Relaxed structures: Sc7As2Te2

One point defect at a time was put into Sc7As2Te2: Sc vacancy (5-fold site); Te interstitial. The perfect cell has 33 atoms. Its lattice was held, and the atoms relaxed.

A neutral Sc vacancy (5-fold site) in Sc7As2Te2 (Imm2), 33-atom cell, relaxed in r2SCAN:
32
Lattice="0 0 8.7491 5.7985 7.1861 -4.3745 -5.7985 7.1861 4.3745" pbc="T T T"
Sc 4.047 5.063 -2.272
Sc 3.8 9.341 -2.067
Te 1.933 6.979 -1.392
Sc 1.933 2.778 -0.964
Sc 1.933 11.751 -1
Sc 0.048 0.296 0.029
As 0.052 10.722 0.655
As -0.045 3.361 0.793
Sc 1.933 8.844 0.817
Te -0.032 7.15 2.155
Te 3.898 7.15 2.155
Sc -0.186 4.595 3.334
Sc -0.056 9.818 3.338
Sc 1.933 7.24 4.412
Sc -1.981 7.482 4.404
As 1.933 3.831 4.847
As -1.985 3.535 5.03
As 1.933 10.581 5.035
Sc 0.044 1.834 5.224
As -1.888 10.547 5.168
Sc 0.054 12.513 5.164
Sc -0.181 5.063 6.477
Sc -3.866 4.927 6.627
Sc 0.066 9.341 6.682
Sc -3.866 9.41 6.698
Te -5.746 7.226 7.325
Te -1.985 7.226 7.325
Sc -1.877 2.631 7.712
Sc -1.747 11.781 7.709
Sc -1.987 5.327 9.538
Sc -1.977 9.02 9.598
Te -3.866 7.222 10.888

A neutral Sc vacancy (5-fold site) in Sc7As2Te2 (Imm2), 33-atom cell, relaxed in PBEsol:
32
Lattice="0 0 8.6309 5.7445 7.0953 -4.3155 -5.7445 7.0953 4.3155" pbc="T T T"
Sc 3.983 5.003 -2.223
Sc 3.771 9.198 -2.013
Te 1.915 6.904 -1.35
Sc 1.915 2.749 -0.983
Sc 1.915 11.617 -1.001
Sc 0.037 0.272 0.027
As 0.045 10.627 0.636
As -0.043 3.292 0.772
Sc 1.915 8.763 0.809
Te -0.03 7.066 2.104
Te 3.859 7.066 2.104
Sc -0.15 4.544 3.27
Sc -0.052 9.692 3.275
Sc 1.915 7.13 4.35
Sc -1.952 7.367 4.343
As 1.915 3.808 4.824
As -1.96 3.532 4.952
As 1.915 10.402 4.978
Sc 0.045 1.817 5.149
As -1.872 10.388 5.087
Sc 0.07 12.35 5.101
Sc -0.153 5.003 6.408
Sc -3.83 4.883 6.544
Sc 0.059 9.198 6.617
Sc -3.83 9.288 6.631
Te -5.688 7.125 7.232
Te -1.971 7.125 7.232
Sc -1.863 2.596 7.59
Sc -1.765 11.639 7.586
Sc -1.985 5.255 9.416
Sc -1.96 8.912 9.464
Te -3.83 7.139 10.74

A neutral Te interstitial in Sc7As2Te2 (Imm2), 33-atom cell, relaxed in r2SCAN (doubtful: the result may have an error that comes from the set-up or the analysis):
34
Lattice="0 0 8.7491 5.7985 7.1861 -4.3745 -5.7985 7.1861 4.3745" pbc="T T T"
Sc 3.866 5.005 -2.12
Sc 3.866 9.406 -2.122
Sc 1.977 2.651 -1.17
Sc 2.001 11.768 -1.166
As 0.015 10.983 0.544
As 0.005 3.431 0.55
Sc 1.849 5.37 0.658
Sc 1.851 9.031 0.658
Te 3.866 7.196 1.483
Te -0.1 7.207 1.871
Sc -0.068 4.582 3.208
Sc -0.044 9.837 3.205
Sc -1.933 7.282 4.257
Sc -5.04 7.205 4.389
Sc 1.175 7.205 4.389
Te 3.866 7.205 4.687
As -1.933 3.594 4.9
As 1.918 3.797 4.918
As 1.928 10.617 4.925
As -1.933 10.783 4.904
Sc 0.082 1.845 5.033
Sc 0.083 12.556 5.033
Sc -3.779 4.871 6.525
Sc -0.087 4.871 6.525
Sc -3.798 9.547 6.535
Sc -0.067 9.547 6.535
Te -1.933 7.221 7.137
Te -5.554 7.2 7.242
Te 1.689 7.2 7.242
Sc -1.933 2.473 7.554
Sc -1.933 11.935 7.558
Sc -1.933 5.3 9.328
Sc -1.933 9.12 9.34
Te -3.766 7.207 10.62

A neutral Te interstitial in Sc7As2Te2 (Imm2), 33-atom cell, relaxed in PBEsol (doubtful: the result may have an error that comes from the set-up or the analysis):
34
Lattice="0 0 8.6309 5.7445 7.0953 -4.3155 -5.7445 7.0953 4.3155" pbc="T T T"
Sc 3.83 4.975 -2.075
Sc 3.83 9.253 -2.075
Sc 1.971 2.612 -1.174
Sc 1.989 11.626 -1.171
As 0.009 3.349 0.537
As 0.017 10.883 0.532
Sc 1.824 5.297 0.663
Sc 1.826 8.926 0.663
Te 3.83 7.107 1.451
Te -0.111 7.117 1.827
Sc -0.074 4.531 3.144
Sc -0.056 9.707 3.141
Sc -1.915 7.167 4.194
Sc -5.001 7.116 4.318
Sc 1.172 7.116 4.318
Te 3.83 7.114 4.613
As -1.915 3.581 4.84
As 1.897 3.787 4.847
As -1.915 10.623 4.842
As 1.905 10.444 4.853
Sc 0.089 1.83 4.978
Sc 0.091 12.392 4.978
Sc -3.754 4.828 6.458
Sc -0.076 4.828 6.458
Sc -3.767 9.408 6.466
Sc -0.063 9.408 6.466
Te -1.915 7.125 7.047
Te -5.511 7.111 7.151
Te 1.682 7.111 7.151
Sc -1.915 2.434 7.45
Sc -1.915 11.792 7.453
Sc -1.915 5.222 9.203
Sc -1.915 9.015 9.211
Te -3.719 7.117 10.458
